Monoclinic Sb2STe2 from first principles

The starting structure is that of Sb2Te3 (R-3m), with 1/3 of the Te replaced by S in one ordered arrangement.

How was it computed?
We optimised the atoms and lattice with plane-wave PBE in VASP, keeping the symmetry. For comparison we relaxed it with the machine-learned potential PET-MAD-S 1.6+D3(BJ).

Computing times, on virtual CPUs of a shared server
Method | k-points | One run
PBE (VASP) | 6×4×6 | 6 min on 1 CPU
PET-MAD-S 1.6+D3(BJ) | n/a | under 1 s on 1 CPU
One run is the wall time to compute the 10-atom cell from scratch, at fixed geometry with those k-points, plus any analysis of its bands, orbitals and charges, which differs between methods.

Spin-orbit coupling is left out of the properties listed below, though the crystal holds Te. The formation energy's elemental references include the S8 molecule.

Where are the atoms?
The crystal is monoclinic, C2/m (No. 12), with a = 21.461 Å, b = 4.199 Å, c = 7.226 Å, β = 95.2°. Its sites are S 4i (0.8435, 0, 0.126); Sb 4i (0.0978, 0, 0.181), 4i (0.4047, 0, 0.302); Te 4i (0.3203, 0, 0.623), 2c (0, 0, 1/2), 2b (0, 1/2, 0).

What does the calculation predict?
Property | Method and value
Band gap (eV) | PBE gives 0.12
Formation energy (eV/atom) | PBE gives −0.127, PET-MAD-S 1.6+D3(BJ) gives −0.169
Volume per atom (Å³) | PBE gives 32.43, PET-MAD-S 1.6+D3(BJ) gives 30.40
Bulk modulus (GPa) | PBE gives 14, PET-MAD-S 1.6+D3(BJ) gives 29
Shear modulus (GPa) | PBE gives 10, PET-MAD-S 1.6+D3(BJ) gives 17
Highest TO phonon at Γ (cm⁻¹) | PBE gives 223, PET-MAD-S 1.6+D3(BJ) gives 236

The PBE gap is so narrow that the bands may be crossed or inverted.

What is known of its stability?
At 0 K, PBE finds it unstable, with imaginary vibration at the zone centre (down to 51i cm⁻¹).